Relaxed structures: LaNiC2

Superlattices of LaNiC2 and YNiC2 were built with (001) interfaces. Each has n planes of La and then n of Y, and n was varied. Indices refer to the conventional cell of the ordered crystal (Amm2). Each stands free: its atoms and lattice relaxed, so the two kinds of layer share one in-plane lattice. The two pure crystals are given unstrained, in the same structure.

LaNiC2 (Amm2), relaxed in r2SCAN+rVV10:
{"group": "Amm2", "cell": {"a": 3.993, "b": 4.527, "c": 6.099}, "sites": [["C", "4e", 0.5, 0.1499, 0.3017], ["La", "2a", 0, 0, 0.0003], ["Ni", "2b", 0.5, 0, 0.6112]]}

LaYNi2C4 (Pmm2), 1 + 1 superlattice, relaxed in r2SCAN+rVV10:
{"group": "Pmm2", "cell": {"a": 3.791, "b": 4.507, "c": 6.056}, "sites": [["C", "2h", 0.5, 0.1492, 0.7051], ["C", "2h", 0.5, 0.3466, 0.1917], ["La", "1b", 0, 0.5, 0.4958], ["Ni", "1c", 0.5, 0, 0.3871], ["Ni", "1d", 0.5, 0.5, 0.8901], ["Y", "1a", 0, 0, 0.0034]]}

LaYNi2C4 (Pmm2), 2 + 2 superlattice, relaxed in PBE:
{"group": "Pmm2", "cell": {"a": 3.801, "b": 4.551, "c": 12.18}, "sites": [["C", "2h", 0.5, 0.1492, 0.3475], ["C", "2h", 0.5, 0.151, 0.8511], ["C", "2h", 0.5, 0.3481, 0.0931], ["C", "2h", 0.5, 0.3512, 0.6063], ["La", "1a", 0, 0, 0.5034], ["La", "1b", 0, 0.5, 0.2457], ["Ni", "1c", 0.5, 0, 0.1889], ["Ni", "1c", 0.5, 0, 0.6983], ["Ni", "1d", 0.5, 0.5, 0.4465], ["Ni", "1d", 0.5, 0.5, 0.941], ["Y", "1a", 0, 0, 0.996], ["Y", "1b", 0, 0.5, 0.7541]]}

LaYNi2C4 (Pmm2), 2 + 2 superlattice, relaxed in r2SCAN+rVV10:
{"group": "Pmm2", "cell": {"a": 3.786, "b": 4.512, "c": 12.113}, "sites": [["C", "2h", 0.5, 0.1499, 0.3473], ["C", "2h", 0.5, 0.152, 0.8508], ["C", "2h", 0.5, 0.3471, 0.0926], ["C", "2h", 0.5, 0.3505, 0.6062], ["La", "1a", 0, 0, 0.5033], ["La", "1b", 0, 0.5, 0.2455], ["Ni", "1c", 0.5, 0, 0.1896], ["Ni", "1c", 0.5, 0, 0.699], ["Ni", "1d", 0.5, 0.5, 0.4474], ["Ni", "1d", 0.5, 0.5, 0.9416], ["Y", "1a", 0, 0, 0.9958], ["Y", "1b", 0, 0.5, 0.7539]]}

YNiC2 (Amm2), relaxed in PBE:
{"group": "Amm2", "cell": {"a": 3.614, "b": 4.516, "c": 6.003}, "sites": [["C", "4e", 0.5, 0.1518, 0.3008], ["Ni", "2b", 0.5, 0, 0.6125], ["Y", "2a", 0, 0, 0.0009]]}

YNiC2 (Amm2), relaxed in r2SCAN+rVV10:
{"group": "Amm2", "cell": {"a": 3.596, "b": 4.476, "c": 5.97}, "sites": [["C", "4e", 0.5, 0.1527, 0.3014], ["Ni", "2b", 0.5, 0, 0.6112], ["Y", "2a", 0, 0, 0.001]]}
